Relaxed structures: InGaAlN3

In InGaAlN3, every N atom was replaced by P, As or Sb. Each began in the structure of InGaAlN3, and the atoms and the lattice relaxed within its symmetry.

InGaAlN3 (Cm), relaxed in PBE (VASP):
{"group": "Cm", "cell": {"a": 10.944, "b": 3.279, "c": 4.669, "beta": 115.25}, "sites": [["Al", "2a", 0.4972, 0.5, 0.9967], ["Ga", "2a", 0.337, 0, 0.3355], ["In", "2a", 0.1658, 0.5, 0.6635], ["N", "2a", 0.1628, 0, 0.9595], ["N", "2a", 0.3495, 0.5, 0.588], ["N", "2a", 0.4877, 0, 0.2068]]}

InGaAlSb3 (Cm), relaxed in PBE (VASP):
{"group": "Cm", "cell": {"a": 14.9, "b": 4.493, "c": 6.362, "beta": 115.25}, "sites": [["Al", "2a", 0.0018, 0, 0.0022], ["Ga", "2a", 0.1648, 0.5, 0.6647], ["In", "2a", 0.3332, 0, 0.3325], ["Sb", "2a", 0.0072, 0.5, 0.2464], ["Sb", "2a", 0.1598, 0, 0.8987], ["Sb", "2a", 0.3332, 0.5, 0.6055]]}
